Crystal record: InB4Sb5 (Imm2)

This crystal was modelled from InAl4Sb5 (Imm2; itself made from GaAl4Sb5 by substitution) by replacing Al by B.

r2SCAN: meta-GGA DFT (our DFT code), gave the structure
PBEsol: plane-wave DFT (GPAW), relaxed for itself
PET-OMat-S: machine-learned potential, relaxed for itself

Computing times, on virtual CPUs of a shared Intel Xeon server
Method | k-points | One run
r2SCAN (our DFT code) | 7×7×7 | 2.4 min on 6 CPUs
r2SCAN (VASP) | 7×7×7 | not given
PBEsol (GPAW) | 7×7×7 | not given
OFR2 (VASP) | 7×7×7 | not given
HSE06 (VASP) | 4×4×4 | not given
PET-OMat-S | n/a | under 1 s on 1 CPU
One run is the wall time to compute the 10-atom cell from scratch, at fixed geometry with those k-points, plus any analysis of its bands, orbitals and charges, which differs between methods.

The density of states is a broadened average over interpolated bands, and can be 20% or more from the value at the Fermi level itself.

data_InB4Sb5
_symmetry_space_group_name_H-M 'Imm2'
_symmetry_Int_Tables_number 44
_cell_length_a 3.832
_cell_length_b 19.647
_cell_length_c 5.525
_cell_angle_alpha 90
_cell_angle_beta 90
_cell_angle_gamma 90
loop_
_atom_site_label
_atom_site_fract_x
_atom_site_fract_y
_atom_site_fract_z
B1 0 0.3907 0.0003
B2 0 0.2077 0.0055
In1 0 0 0.0075
Sb1 0 0.5 0.1617
Sb2 0 0.1183 0.2688
Sb3 0 0.2998 0.2657

Formation energy (eV/atom): r2SCAN gives 0.355, PBEsol gives 0.397, PET-OMat-S gives 0.415
Volume per atom (Å³): r2SCAN gives 20.80, PBEsol gives 20.14, PET-OMat-S gives 21.07
Bulk modulus (GPa): PET-OMat-S gives 77
Density of states at E_F (states/eV per atom): r2SCAN gives 0.07, PBEsol gives 0.14

It has no band gap in r2SCAN.

At 0 K, PET-OMat-S finds no imaginary vibration in a supercell of 80 atoms. In r2SCAN it is unstable against its elements.